Relaxed structures: ZrSn3S8

Biaxial strain was applied to a sheet of ZrSn3S8 in its plane. Positive strain is tensile. Only the atoms relaxed in the strained cells.

A sheet of ZrSn3S8, relaxed in PBEsol (Quantum ESPRESSO):
12
Lattice="12.6881 0 0 0 3.642 0 0 0 15.9818" pbc="T T F"
S 8.464 0 6.482
S 5.299 1.821 6.543
S 11.666 1.821 6.496
S 2.146 0 6.558
Sn 9.519 1.821 7.931
Sn 0 0 7.991
Zr 6.344 0 7.991
Sn 3.169 1.821 8.05
S 10.542 0 9.424
S 7.389 1.821 9.439
S 4.224 0 9.499
S 1.022 1.821 9.486

A sheet of ZrSn3S8, relaxed in PBE (CP2K):
12
Lattice="12.927 0 0 0 3.7072 0 0 0 15.9818" pbc="T T F"
S 2.19 0 6.537
S 8.606 0 6.478
S 5.424 1.854 6.538
S 11.878 1.854 6.483
Sn 9.689 1.854 7.938
Sn 0 0 7.991
Zr 6.463 0 7.991
Sn 3.238 1.854 8.044
S 10.737 0 9.445
S 7.503 1.854 9.443
S 4.321 0 9.504
S 1.049 1.854 9.499

A sheet of ZrSn3S8, -2.4% biaxial strain in its plane, relaxed in r2SCAN (VASP):
12
Lattice="12.479 0 0 0 3.5823 0 0 0 15.9818" pbc="T T F"
S 2.108 0 6.544
S 8.331 0 6.457
S 5.197 1.791 6.51
S 11.472 1.791 6.482
Sn 9.361 1.791 7.932
Sn 0 0 7.991
Zr 6.24 0 7.991
Sn 3.118 1.791 8.05
S 10.371 0 9.438
S 4.148 0 9.525
S 1.007 1.791 9.5
S 7.282 1.791 9.472

A sheet of ZrSn3S8, -2.4% biaxial strain in its plane, relaxed in PBEsol (Quantum ESPRESSO):
12
Lattice="12.3835 0 0 0 3.5546 0 0 0 15.9818" pbc="T T F"
S 8.248 0 6.43
S 2.105 0 6.54
S 5.171 1.777 6.503
S 11.388 1.777 6.46
Sn 9.281 1.777 7.914
Sn 0 0 7.991
Zr 6.192 0 7.991
Sn 3.103 1.777 8.067
S 10.278 0 9.441
S 0.995 1.777 9.522
S 7.212 1.777 9.479
S 4.135 0 9.551

A sheet of ZrSn3S8, -2.4% biaxial strain in its plane, relaxed in PBE (CP2K):
12
Lattice="12.6172 0 0 0 3.6182 0 0 0 15.9818" pbc="T T F"
S 8.392 0 6.43
S 2.146 0 6.52
S 5.291 1.809 6.5
S 11.596 1.809 6.451
Sn 9.449 1.809 7.923
Sn 0 0 7.991
Zr 6.309 0 7.991
Sn 3.169 1.809 8.059
S 10.471 0 9.461
S 1.021 1.809 9.531
S 7.326 1.809 9.482
S 4.226 0 9.552

A sheet of ZrSn3S8, -1.2% biaxial strain in its plane, relaxed in r2SCAN (VASP):
12
Lattice="12.6324 0 0 0 3.6264 0 0 0 15.9818" pbc="T T F"
S 8.439 0 6.48
S 5.26 1.813 6.53
S 11.613 1.813 6.498
S 2.13 0 6.554
Sn 9.482 1.813 7.937
Sn 0 0 7.991
Zr 6.316 0 7.991
Sn 3.151 1.813 8.045
S 10.503 0 9.427
S 4.193 0 9.502
S 1.02 1.813 9.484
S 7.372 1.813 9.452

A sheet of ZrSn3S8, -1.2% biaxial strain in its plane, relaxed in PBEsol (Quantum ESPRESSO):
12
Lattice="12.5358 0 0 0 3.5983 0 0 0 15.9818" pbc="T T F"
S 2.125 0 6.548
S 8.356 0 6.457
S 5.236 1.799 6.522
S 11.527 1.799 6.478
Sn 9.4 1.799 7.924
Sn 0 0 7.991
Zr 6.268 0 7.991
Sn 3.136 1.799 8.058
S 10.41 0 9.433
S 4.18 0 9.525
S 1.009 1.799 9.504
S 7.3 1.799 9.459

A sheet of ZrSn3S8, -1.2% biaxial strain in its plane, relaxed in PBE (CP2K):
12
Lattice="12.7723 0 0 0 3.6626 0 0 0 15.9818" pbc="T T F"
S 2.168 0 6.528
S 8.5 0 6.454
S 5.358 1.831 6.519
S 11.737 1.831 6.467
Sn 9.569 1.831 7.931
Sn 0 0 7.991
Zr 6.386 0 7.991
Sn 3.204 1.831 8.05
S 4.273 0 9.528
S 10.604 0 9.453
S 1.035 1.831 9.515
S 7.414 1.831 9.463

A sheet of ZrSn3S8, +1.2% biaxial strain in its plane, relaxed in r2SCAN (VASP):
12
Lattice="12.9393 0 0 0 3.7145 0 0 0 15.9818" pbc="T T F"
S 8.652 0 6.522
S 11.895 1.857 6.529
S 2.174 0 6.578
S 5.385 1.857 6.573
Sn 9.721 1.857 7.943
Sn 0 0 7.991
Zr 6.47 0 7.991
Sn 3.218 1.857 8.039
S 10.765 0 9.403
S 7.554 1.857 9.408
S 4.287 0 9.459
S 1.045 1.857 9.453

A sheet of ZrSn3S8, +1.2% biaxial strain in its plane, relaxed in PBEsol (Quantum ESPRESSO):
12
Lattice="12.8403 0 0 0 3.6857 0 0 0 15.9818" pbc="T T F"
S 8.57 0 6.507
S 11.805 1.843 6.513
S 2.167 0 6.568
S 5.362 1.843 6.565
Sn 9.639 1.843 7.937
Sn 0 0 7.991
Zr 6.42 0 7.991
Sn 3.202 1.843 8.045
S 10.673 0 9.413
S 7.478 1.843 9.416
S 4.27 0 9.475
S 1.035 1.843 9.469

A sheet of ZrSn3S8, +1.2% biaxial strain in its plane, relaxed in PBE (CP2K):
12
Lattice="13.0826 0 0 0 3.7516 0 0 0 15.9818" pbc="T T F"
S 2.213 0 6.547
S 8.713 0 6.501
S 12.021 1.876 6.499
S 5.49 1.876 6.56
Sn 9.81 1.876 7.944
Sn 0 0 7.991
Zr 6.541 0 7.991
Sn 3.273 1.876 8.038
S 10.87 0 9.435
S 7.593 1.876 9.422
S 4.369 0 9.481
S 1.062 1.876 9.483

A sheet of ZrSn3S8, +2.4% biaxial strain in its plane, relaxed in r2SCAN (VASP):
12
Lattice="13.0927 0 0 0 3.7585 0 0 0 15.9818" pbc="T T F"
S 8.758 0 6.544
S 12.035 1.879 6.545
S 2.195 0 6.59
S 5.448 1.879 6.596
Sn 9.841 1.879 7.946
Sn 0 0 7.991
Zr 6.546 0 7.991
Sn 3.252 1.879 8.035
S 4.335 0 9.437
S 10.897 0 9.392
S 1.057 1.879 9.437
S 7.644 1.879 9.386

A sheet of ZrSn3S8, +2.4% biaxial strain in its plane, relaxed in PBEsol (Quantum ESPRESSO):
12
Lattice="12.9926 0 0 0 3.7294 0 0 0 15.9818" pbc="T T F"
S 8.676 0 6.532
S 11.944 1.865 6.53
S 2.187 0 6.58
S 5.425 1.865 6.589
Sn 9.758 1.865 7.942
Sn 0 0 7.991
Zr 6.496 0 7.991
Sn 3.234 1.865 8.04
S 4.316 0 9.45
S 10.805 0 9.402
S 7.568 1.865 9.393
S 1.048 1.865 9.452

A sheet of ZrSn3S8, +2.4% biaxial strain in its plane, relaxed in PBE (CP2K):
12
Lattice="13.2377 0 0 0 3.7961 0 0 0 15.9818" pbc="T T F"
S 8.819 0 6.523
S 12.162 1.898 6.515
S 2.234 0 6.557
S 5.555 1.898 6.582
Sn 9.93 1.898 7.948
Sn 0 0 7.991
Zr 6.619 0 7.991
Sn 3.307 1.898 8.034
S 11.003 0 9.424
S 7.683 1.898 9.399
S 4.418 0 9.458
S 1.075 1.898 9.467
